Crystal record: Cs2CdO2 (I4/mmm)

Cs2CdO2 was derived from Rb2CdO2 (I4/mmm) by replacing Rb by Cs.

Method
We optimised the atoms and lattice with plane-wave HSE06 in VASP, keeping the symmetry. For comparison we relaxed it with r2SCAN (VASP) and the machine-learned potential MACE-MPA-0.

Computing times, on virtual CPUs of a shared Intel Xeon server
Method | k-points | One run
HSE06 (VASP) | 4×4×4 | 4.8 min on 6 CPUs
r2SCAN (VASP) | 7×7×7 | 2.1 min on 1 CPU
revTPSS (VASP) | 7×7×7 | 3.3 min on 1 CPU
mBEEF (VASP) | 7×7×7 | 2.8 min on 1 CPU
M11 (VASP) | 4×4×4 | 7.9 min on 4 CPUs
HSE06+BSE (VASP) | 7×7×7 | 21 min on 16 CPUs
MACE-MPA-0 | n/a | under 1 s on 1 CPU
One run is the wall time to compute the 5-atom cell from scratch, at fixed geometry with those k-points, plus any analysis of its bands, orbitals and charges, which differs between methods. Semilocal runs correct the energies, forces and stresses of HSE06 (VASP) for a coarse k-mesh, and a single run's time leaves them out. The time of a method with +BSE in its name includes its semilocal bands and screening, but not the run whose gap it borrows.

The HSE06 k-mesh is coarse, which can put its gap about 0.05 eV off.

Structure
The crystal is tetragonal (I4/mmm). Its primitive cell in POSCAR format:
Cs2CdO2
1.0
0 -4.4368 0
-4.4368 0 0
2.2184 -2.2184 -7.3819
O Cs Cd
2 2 1
Direct
0.1332 0.8668 0.7335
0.8668 0.1332 0.2665
0.3322 0.6678 0.3356
0.6678 0.3322 0.6644
0 0 0

Cs has 5 O at 2.94 to 3.18 Å.

Properties
Property | HSE06 | r2SCAN | MACE-MPA-0
Band gap (eV) | 3.02 | 2.07 | n/a
Formation energy (eV/atom) | −1.029 | −1.206 | −1.159
Volume per atom (Å³) | 29.06 | 28.56 | 30.08
Bulk modulus (GPa) | n/a | n/a | 17
Harmonic-mean electron mass (m_e) | n/a | 0.667 | n/a
Shear modulus (GPa) | n/a | n/a | 6

In HSE06 the valence edge is mainly O p; the conduction edge is mainly O p and Cd d. M11 typically makes a semiconductor's gap 4.2 eV too wide. The hybrid M11 in the program VASP disagrees on the band gap, giving 7.77 eV. Local-orbital LDA in the program SIESTA disagrees on the volume per atom, giving 25.44 Å³. Excitons were added by the Bethe-Salpeter equation (HSE06+BSE, in VASP), on r2SCAN bands moved rigidly to the gap of HSE06. In tests, such excitons' binding energies lay 10 to 90% above those of published calculations. The ions are held still. In a polar crystal their screening weakens the real binding, at times severalfold if it is well under 1 eV. HSE06's gap is often 1 to 3 eV too narrow in a wide-gap crystal, and about 1 eV in a thin film, which puts the excitons too low by as much, and an index up to 15% too high. In HSE06+BSE, the lowest direct exciton's binding energy is 1.25 eV and the lowest bright exciton's energy is 2.50 eV. The binding energy counts from the smallest direct gap, and that exciton is dark or weak.

Stability
At 0 K, PBEsol in the program Quantum ESPRESSO finds no imaginary vibration at the zone centre.